Relaxed structures: Ti3Pt2Ga

One point defect at a time was put into Ti3Pt2Ga: Ga vacancy; Pt vacancy; Ga-on-Pt antisite. The perfect cell has 24 atoms. Its lattice was held, and the atoms relaxed.

Ti3Pt2Ga (P4/mmm), relaxed in r2SCAN+SOC:
{"group": "P4/mmm", "cell": {"a": 2.805, "c": 11.667}, "sites": [["Ga", "1d", 0.5, 0.5, 0.5], ["Pt", "2h", 0.5, 0.5, 0.1653], ["Ti", "1a", 0, 0, 0], ["Ti", "2g", 0, 0, 0.3312]]}

A neutral Ga vacancy in Ti3Pt2Ga (P4/mmm), 24-atom cell, relaxed in r2SCAN:
{"group": "I4/mmm", "cell": {"a": 5.617, "c": 23.319}, "sites": [["Ga", "2a", 0, 0, 0], ["Ga", "4c", 0, 0.5, 0], ["Pt", "4e", 0, 0, 0.1658], ["Pt", "4e", 0, 0, 0.3367], ["Pt", "8g", 0, 0.5, 0.1673], ["Ti", "8f", 0.25, 0.25, 0.25], ["Ti", "16m", 0.2498, 0.2498, 0.0825]]}

A neutral Ga vacancy in Ti3Pt2Ga (P4/mmm), 24-atom cell, relaxed in PBEsol:
{"group": "I4/mmm", "cell": {"a": 5.576, "c": 23.189}, "sites": [["Ga", "2a", 0, 0, 0], ["Ga", "4c", 0, 0.5, 0], ["Pt", "4e", 0, 0, 0.1653], ["Pt", "4e", 0, 0, 0.336], ["Pt", "8g", 0, 0.5, 0.1668], ["Ti", "8f", 0.25, 0.25, 0.25], ["Ti", "16m", 0.2497, 0.2497, 0.4176]]}

A neutral Ga vacancy in Ti3Pt2Ga (P4/mmm), 24-atom cell, relaxed in r2SCAN+SOC:
{"group": "I4/mmm", "cell": {"a": 5.611, "c": 23.333}, "sites": [["Ga", "2a", 0, 0, 0], ["Ga", "4c", 0, 0.5, 0], ["Pt", "4e", 0, 0, 0.1657], ["Pt", "4e", 0, 0, 0.337], ["Pt", "8g", 0, 0.5, 0.1675], ["Ti", "8f", 0.25, 0.25, 0.25], ["Ti", "16m", 0.2496, 0.2496, 0.0826]]}

A neutral Pt vacancy in Ti3Pt2Ga (P4/mmm), 24-atom cell, relaxed in r2SCAN:
{"group": "I4mm", "cell": {"a": 5.617, "c": 23.319}, "sites": [["Ga", "2a", 0, 0, 0], ["Ga", "2a", 0, 0, 0.4984], ["Ga", "4b", 0, 0.5, 0.4995], ["Pt", "2a", 0, 0, 0.1726], ["Pt", "2a", 0, 0, 0.6686], ["Pt", "2a", 0, 0, 0.8326], ["Pt", "4b", 0, 0.5, 0.1661], ["Pt", "4b", 0, 0.5, 0.3326], ["Ti", "8c", 0.2481, 0.2481, 0.7509], ["Ti", "8c", 0.2484, 0.2484, 0.9144], ["Ti", "8c", 0.2492, 0.2492, 0.0844]]}

A neutral Pt vacancy in Ti3Pt2Ga (P4/mmm), 24-atom cell, relaxed in PBEsol:
{"group": "I4mm", "cell": {"a": 5.576, "c": 23.189}, "sites": [["Ga", "2a", 0, 0, 0.4986], ["Ga", "2a", 0, 0, 0.9998], ["Ga", "4b", 0, 0.5, 0.4994], ["Pt", "2a", 0, 0, 0.171], ["Pt", "2a", 0, 0, 0.6682], ["Pt", "2a", 0, 0, 0.8329], ["Pt", "4b", 0, 0.5, 0.1664], ["Pt", "4b", 0, 0.5, 0.3331], ["Ti", "8c", 0.2484, 0.2484, 0.751], ["Ti", "8c", 0.249, 0.249, 0.9144], ["Ti", "8c", 0.2494, 0.2494, 0.0843]]}

A neutral Pt vacancy in Ti3Pt2Ga (P4/mmm), 24-atom cell, relaxed in r2SCAN+SOC:
{"group": "I4mm", "cell": {"a": 5.611, "c": 23.333}, "sites": [["Ga", "2a", 0, 0, 0.4985], ["Ga", "2a", 0, 0, 0], ["Ga", "4b", 0, 0.5, 0.4994], ["Pt", "2a", 0, 0, 0.1732], ["Pt", "2a", 0, 0, 0.6689], ["Pt", "2a", 0, 0, 0.8327], ["Pt", "4b", 0, 0.5, 0.1658], ["Pt", "4b", 0, 0.5, 0.3325], ["Ti", "8c", 0.2481, 0.2481, 0.7509], ["Ti", "8c", 0.2487, 0.2487, 0.9141], ["Ti", "8c", 0.2492, 0.2492, 0.0845]]}

A neutral Ga-on-Pt antisite in Ti3Pt2Ga (P4/mmm), 24-atom cell, relaxed in r2SCAN:
{"group": "I4mm", "cell": {"a": 5.617, "c": 23.319}, "sites": [["Ga", "2a", 0, 0, 0.0008], ["Ga", "2a", 0, 0, 0.3329], ["Ga", "2a", 0, 0, 0.5005], ["Ga", "4b", 0, 0.5, 0.0002], ["Pt", "2a", 0, 0, 0.1682], ["Pt", "2a", 0, 0, 0.6671], ["Pt", "2a", 0, 0, 0.8329], ["Pt", "4b", 0, 0.5, 0.1664], ["Pt", "4b", 0, 0.5, 0.3324], ["Ti", "8c", 0.2496, 0.2496, 0.0842], ["Ti", "8c", 0.25, 0.25, 0.9164], ["Ti", "8c", 0.25, 0.25, 0.2493]]}

A neutral Ga-on-Pt antisite in Ti3Pt2Ga (P4/mmm), 24-atom cell, relaxed in PBEsol:
{"group": "I4mm", "cell": {"a": 5.576, "c": 23.189}, "sites": [["Ga", "2a", 0, 0, 0.0008], ["Ga", "2a", 0, 0, 0.3329], ["Ga", "2a", 0, 0, 0.5004], ["Ga", "4b", 0, 0.5, 0.0002], ["Pt", "2a", 0, 0, 0.1675], ["Pt", "2a", 0, 0, 0.6667], ["Pt", "2a", 0, 0, 0.8331], ["Pt", "4b", 0, 0.5, 0.1663], ["Pt", "4b", 0, 0.5, 0.3329], ["Ti", "8c", 0.2497, 0.2497, 0.7493], ["Ti", "8c", 0.2497, 0.2497, 0.0841], ["Ti", "8c", 0.2498, 0.2498, 0.9165]]}

A neutral Ga-on-Pt antisite in Ti3Pt2Ga (P4/mmm), 24-atom cell, relaxed in r2SCAN+SOC:
{"group": "I4mm", "cell": {"a": 5.611, "c": 23.333}, "sites": [["Ga", "2a", 0, 0, 0.0008], ["Ga", "2a", 0, 0, 0.3329], ["Ga", "2a", 0, 0, 0.5005], ["Ga", "4b", 0, 0.5, 0.0001], ["Pt", "2a", 0, 0, 0.1684], ["Pt", "2a", 0, 0, 0.6671], ["Pt", "2a", 0, 0, 0.8329], ["Pt", "4b", 0, 0.5, 0.1663], ["Pt", "4b", 0, 0.5, 0.3324], ["Ti", "8c", 0.2496, 0.2496, 0.0843], ["Ti", "8c", 0.2498, 0.2498, 0.7494], ["Ti", "8c", 0.2499, 0.2499, 0.9162]]}
